Tetragonal Ba10LaEu from first principles

This crystal was modelled from Ba5Ca (P4/mmm) by replacing 50% of the Ca by La in an ordered pattern, then replacing Ca by Eu.

The DFT code relaxed the cell in PBEsol, with the DFT code's soft PAW datasets, plane waves to 420 eV, Gaussian smearing of 0.1 eV. A copy was also relaxed with the hybrid HSE06 and the machine-learned potential MACE-MPA-0.

Computing times, on virtual CPUs of a shared AMD EPYC server
Method | k-points | One run
PBEsol | 5×5×5 | 93 s on 2 CPUs
r2SCAN | 5×5×5 | 4.4 min on 6 CPUs
HSE06 | 5×5×5 | 6 min on 16 CPUs
MACE-MPA-0 | n/a | under 1 s on 1 CPU
One run is the wall time to compute the 12-atom cell from scratch, at fixed geometry with those k-points, plus any analysis of its bands, orbitals and charges, which differs between methods.

PBEsol: Without U the 4f levels lie too near the Fermi level. HSE06: An open 4f shell can settle in one of several states, which need not be the lowest. HSE06 tends to make a metal's bands too wide and its moments too large, so a GGA is often nearer to measurement. The density of states is a broadened average over interpolated bands, and can be 20% or more from the value at the Fermi level itself. Bulk Ba10LaEu was computed with parallel spins. At its relaxed geometry under PBEsol, the lower of two antiparallel starts ends within 15 meV per magnetic atom, so the true order is left open.

data_Ba10LaEu
_symmetry_space_group_name_H-M 'I4/mmm'
_symmetry_Int_Tables_number 139
_cell_length_a 6.62
_cell_length_b 6.62
_cell_length_c 29.329
_cell_angle_alpha 90
_cell_angle_beta 90
_cell_angle_gamma 90
loop_
_atom_site_label
_atom_site_fract_x
_atom_site_fract_y
_atom_site_fract_z
La1 0 0 0.5
Eu1 0 0 0
Ba1 0 0.5 0.25
Ba2 0 0.5 0.0736
Ba3 0 0 0.3399
Ba4 0 0 0.1617

Property | PBEsol | HSE06 | MACE-MPA-0
Formation energy (eV/atom) | 0.058 | 0.049 | 0.061
Spin moment per atom (μB) | 0.60 | 0.54 | n/a
Volume per atom (Å³) | 53.55 | 62.48 | 57.75
Bulk modulus (GPa) | n/a | n/a | 13
Density of states within 0.4 eV of E_F (states/eV per atom) | 1.83 | 1.19 | n/a

It has no band gap in PBEsol, and the states at the Fermi level are mainly Ba d and Ba s. It has none in HSE06 either.

At 0 K, PBEsol finds no imaginary vibration at the zone centre. In PBEsol it is unstable against its elements.